Relaxed structures: Sc2RuNi

One point defect at a time was put into Sc2RuNi: Ni vacancy; Ni-on-Ru antisite. The perfect cell has 32 atoms. Its lattice was held, and the atoms relaxed.

Sc2RuNi (Fm-3m), relaxed in SG4 (VASP):
{"group": "Fm-3m", "cell": {"a": 6.3}, "sites": [["Ni", "4a", 0, 0, 0], ["Ru", "4b", 0, 0, 0.5], ["Sc", "8c", 0.25, 0.25, 0.25]]}

A neutral Ni vacancy in Sc2RuNi (Fm-3m), 32-atom cell, relaxed in r2SCAN (our DFT code):
{"group": "Fm-3m", "cell": {"a": 12.674}, "sites": [["Ni", "4b", 0, 0, 0.5], ["Ni", "24d", 0, 0.25, 0.25], ["Ru", "8c", 0.25, 0.25, 0.25], ["Ru", "24e", 0, 0, 0.2526], ["Sc", "32f", 0.1239, 0.1239, 0.1239], ["Sc", "32f", 0.1256, 0.1256, 0.3744]]}

A neutral Ni vacancy in Sc2RuNi (Fm-3m), 32-atom cell, relaxed in PBEsol (our DFT code):
{"group": "Fm-3m", "cell": {"a": 12.57}, "sites": [["Ni", "4b", 0, 0, 0.5], ["Ni", "24d", 0, 0.25, 0.25], ["Ru", "8c", 0.25, 0.25, 0.25], ["Ru", "24e", 0, 0, 0.2526], ["Sc", "32f", 0.1238, 0.1238, 0.1238], ["Sc", "32f", 0.1256, 0.1256, 0.3744]]}

A neutral Ni vacancy in Sc2RuNi (Fm-3m), 32-atom cell, relaxed in SG4 (VASP):
{"group": "Fm-3m", "cell": {"a": 12.6}, "sites": [["Ni", "4b", 0, 0, 0.5], ["Ni", "24d", 0, 0.25, 0.25], ["Ru", "8c", 0.25, 0.25, 0.25], ["Ru", "24e", 0, 0, 0.2529], ["Sc", "32f", 0.1237, 0.1237, 0.1237], ["Sc", "32f", 0.1256, 0.1256, 0.3744]]}

A neutral Ni-on-Ru antisite in Sc2RuNi (Fm-3m), 32-atom cell, relaxed in r2SCAN (our DFT code):
{"group": "Fm-3m", "cell": {"a": 12.674}, "sites": [["Ni", "4b", 0, 0, 0.5], ["Ni", "8c", 0.25, 0.25, 0.25], ["Ni", "24e", 0, 0, 0.2495], ["Ru", "4a", 0, 0, 0], ["Ru", "24d", 0, 0.25, 0.25], ["Sc", "32f", 0.125, 0.125, 0.125], ["Sc", "32f", 0.125, 0.125, 0.375]]}

A neutral Ni-on-Ru antisite in Sc2RuNi (Fm-3m), 32-atom cell, relaxed in PBEsol (our DFT code):
{"group": "Fm-3m", "cell": {"a": 12.57}, "sites": [["Ni", "4b", 0, 0, 0.5], ["Ni", "8c", 0.25, 0.25, 0.25], ["Ni", "24e", 0, 0, 0.2494], ["Ru", "4a", 0, 0, 0], ["Ru", "24d", 0, 0.25, 0.25], ["Sc", "32f", 0.125, 0.125, 0.375], ["Sc", "32f", 0.125, 0.125, 0.125]]}

A neutral Ni-on-Ru antisite in Sc2RuNi (Fm-3m), 32-atom cell, relaxed in SG4 (VASP):
{"group": "Fm-3m", "cell": {"a": 12.6}, "sites": [["Ni", "4b", 0, 0, 0.5], ["Ni", "8c", 0.25, 0.25, 0.25], ["Ni", "24e", 0, 0, 0.2493], ["Ru", "4a", 0, 0, 0], ["Ru", "24d", 0, 0.25, 0.25], ["Sc", "32f", 0.125, 0.125, 0.125], ["Sc", "32f", 0.125, 0.125, 0.375]]}
